ZnCd7S4Se3Te (Pm)

This crystal was modelled from Cd8S4Se3Te (Pm; itself made from CdS by substitution) by replacing 12.5% of the Cd by Zn in an ordered pattern.

How was it computed?
PBE: plane-wave DFT, gave the structure
PET-OMAD-S: machine-learned potential, relaxed for itself

Computing times, on virtual CPUs of a shared Intel Xeon (Granite Rapids) server
Method | k-points | One run
PBE | 4×6×2 | 4.3 min on 2 CPUs
PET-OMAD-S | n/a | under 1 s on 1 CPU
One run is the wall time to compute the 16-atom cell from scratch, at fixed geometry with those k-points, plus any analysis of its bands, orbitals and charges, which differs between methods.

Spin-orbit coupling is left out of the properties listed below, though the crystal holds Te. The formation energy's elemental references include the S8 molecule.

Where are the atoms?
The crystal is monoclinic, Pm (No. 6), with a = 7.429 Å, b = 4.287 Å, c = 14.154 Å, β = 99.9°. Its sites are S 1a (0.183, 0, 0.5617), 1b (0.937, 1/2, 0.3184), 1a (0.933, 0, 0.8141), 1b (0.692, 1/2, 0.5653); Se 1b (0.435, 1/2, 0.8058), 1a (0.706, 0, 0.0601), 1a (0.445, 0, 0.3188); Zn 1a (0.984, 0, 0.9837); Cd 1b (0.759, 1/2, 0.7490), 1a (0.504, 0, 0.5112), 1b (0.243, 1/2, 0.2579), 1b (0.511, 1/2, 0.9967), 1a (0.235, 0, 0.7466), 1b (0.000, 1/2, 0.5027), 1a (0.764, 0, 0.2535); Te 1b (0.168, 1/2, 0.0544).

What is known of its stability?
At 0 K, PET-OMAD-S finds no imaginary vibration in a supercell of 32 atoms. Its PBE energy of mixing from Cd8S4Se3Te and Zn8S4Se3Te in the Pm structure is −4 meV/atom.

What does the calculation predict?
Band gap (eV): PBE gives 0.48
Formation energy (eV/atom): PBE gives −0.621, PET-OMAD-S gives −0.578
Volume per atom (Å³): PBE gives 27.76, PET-OMAD-S gives 26.32
Bulk modulus (GPa): PET-OMAD-S gives 55

In PBE the gap is direct; the valence edge is mainly Te p and Se p; the conduction edge is mainly Cd s.